Relaxed structures: Be2BiI

Films of Be2BiI with (11-20) faces were cut to different thicknesses. Each has the bulk's composition, and bare surfaces. Indices refer to the conventional cell of the ordered crystal (P3m1). The in-plane lattice was held at the bulk's, and all atoms relaxed.

Be2BiI (P3m1), relaxed in PBEsol (VASP):
{"group": "P3m1", "cell": {"a": 4.134, "c": 6.889}, "sites": [["Be", "1a", 0, 0, 0.5417], ["Be", "1c", "2/3", "1/3", 0.9384], ["Bi", "1a", 0, 0, 0.8917], ["I", "1c", "2/3", "1/3", 0.3783]]}

The (11-20) surface of Be2BiI (P3m1), 4.1 Å film, relaxed in PBEsol (VASP) (doubtful: the cells may differ in a second way, such as a distortion that only some of them made, so their differences needn't come from the stated change):
8
Lattice="6.8971 0 0 0 7.1597 0 0 0 15.0606" pbc="T T F"
Bi 0.789 6.079 5.912
I 4.267 1.162 6.878
Be 2.906 6.337 7.045
Be 0.659 0.74 7.499
Be 0.659 4.32 7.562
Be 2.906 2.758 8.016
I 4.267 4.742 8.183
Bi 0.789 2.499 9.148

The (11-20) surface of Be2BiI (P3m1), 6.2 Å film, relaxed in PBEsol (VASP) (doubtful: the cells may differ in a second way, such as a distortion that only some of them made, so their differences needn't come from the stated change):
12
Lattice="6.8971 0 0 0 7.1597 0 0 0 17.1211" pbc="T T F"
I 4.415 1.07 6.535
Bi 0.858 5.633 6.543
Be 6.649 0.586 7.344
Be 3.054 6.379 7.477
Be 3.03 1.205 8.561
Bi 0.88 2.576 8.561
I 4.424 4.763 8.561
Be 1.374 7.08 8.561
Be 3.054 6.379 9.644
Be 6.649 0.586 9.777
I 4.415 1.07 10.586
Bi 0.858 5.633 10.578

The (11-20) surface of Be2BiI (P3m1), 8.2 Å film, relaxed in PBEsol (VASP) (doubtful: the cells may differ in a second way, such as a distortion that only some of them made, so their differences needn't come from the stated change):
16
Lattice="6.8971 0 0 0 7.1597 0 0 0 19.1817" pbc="T T F"
Bi 0.84 6.206 6.035
I 4.203 0.952 7.153
Be 2.488 6.385 7.895
Be 0.411 0.236 8.125
Be 0.467 5.128 8.172
I 4.408 4.639 8.336
Bi 0.965 2.684 8.721
Be 3.46 2.409 8.862
Be 3.46 5.989 10.32
Bi 0.965 6.264 10.461
I 4.408 1.059 10.846
Be 0.467 1.548 11.009
Be 0.411 3.816 11.057
Be 2.488 2.805 11.287
I 4.203 4.532 12.029
Bi 0.84 2.627 13.147

The (11-20) surface of Be2BiI (P3m1), 10.3 Å film, relaxed in PBEsol (VASP) (doubtful: the cells may differ in a second way, such as a distortion that only some of them made, so their differences needn't come from the stated change):
20
Lattice="6.8971 0 0 0 7.1597 0 0 0 21.2423" pbc="T T F"
Bi 0.993 5.799 6.042
I 4.457 1.186 6.7
Be 2.097 0.481 7.205
Be 6.817 0.417 7.25
Be 0.651 4.983 8.34
Bi 0.922 2.37 8.525
Be 3.437 2.224 8.668
I 4.405 4.471 8.683
I 4.451 0.942 10.621
Be 0.544 1.09 10.621
Be 3.397 5.544 10.621
Bi 0.952 5.837 10.621
Be 3.437 2.224 12.574
I 4.405 4.471 12.559
Bi 0.922 2.37 12.717
Be 0.651 4.983 12.902
Be 6.817 0.417 13.992
Be 2.097 0.481 14.037
I 4.457 1.186 14.542
Bi 0.993 5.799 15.201
